Relaxed structures: Al4AsSb3

In Al4AsSb3, every Al atom was replaced by Ga or In. Each began in the structure of Al4AsSb3, and the atoms and the lattice relaxed within its symmetry.

Al4AsSb3 (P-4m2), relaxed in TM (VASP):
{"group": "P-4m2", "cell": {"a": 4.263, "c": 12.014}, "sites": [["Al", "2g", 0, 0.5, 0.1302], ["Al", "2g", 0, 0.5, 0.6101], ["As", "1c", 0.5, 0.5, 0.5], ["Sb", "1b", 0.5, 0.5, 0], ["Sb", "2e", 0, 0, 0.2601]]}

Ga4AsSb3 (P-4m2), relaxed in TM (VASP):
{"group": "P-4m2", "cell": {"a": 4.229, "c": 11.959}, "sites": [["As", "1c", 0.5, 0.5, 0.5], ["Ga", "2g", 0, 0.5, 0.1315], ["Ga", "2g", 0, 0.5, 0.6106], ["Sb", "1b", 0.5, 0.5, 0], ["Sb", "2e", 0, 0, 0.2602]]}

In4AsSb3 (P-4m2), relaxed in r2SCAN (VASP):
{"group": "P-4m2", "cell": {"a": 4.564, "c": 12.874}, "sites": [["As", "1c", 0.5, 0.5, 0.5], ["In", "2g", 0, 0.5, 0.1294], ["In", "2g", 0, 0.5, 0.6123], ["Sb", "1b", 0.5, 0.5, 0], ["Sb", "2e", 0, 0, 0.2585]]}

In4AsSb3 (P-4m2), relaxed in TM (VASP):
{"group": "P-4m2", "cell": {"a": 4.532, "c": 12.776}, "sites": [["As", "1c", 0.5, 0.5, 0.5], ["In", "2g", 0, 0.5, 0.1296], ["In", "2g", 0, 0.5, 0.612], ["Sb", "1b", 0.5, 0.5, 0], ["Sb", "2e", 0, 0, 0.2588]]}

Ga4AsSb3 (P-4m2), held on the lattice of Al4AsSb3, relaxed in r2SCAN (VASP):
{"group": "P-4m2", "cell": {"a": 4.287, "c": 12.095}, "sites": [["As", "1c", 0.5, 0.5, 0.5], ["Ga", "2g", 0, 0.5, 0.1292], ["Ga", "2g", 0, 0.5, 0.6126], ["Sb", "1b", 0.5, 0.5, 0], ["Sb", "2e", 0, 0, 0.2583]]}

Ga4AsSb3 (P-4m2), held on the lattice of Al4AsSb3, relaxed in PBEsol (VASP):
{"group": "P-4m2", "cell": {"a": 4.282, "c": 12.061}, "sites": [["As", "1c", 0.5, 0.5, 0.5], ["Ga", "2g", 0, 0.5, 0.1293], ["Ga", "2g", 0, 0.5, 0.6124], ["Sb", "1b", 0.5, 0.5, 0], ["Sb", "2e", 0, 0, 0.2583]]}
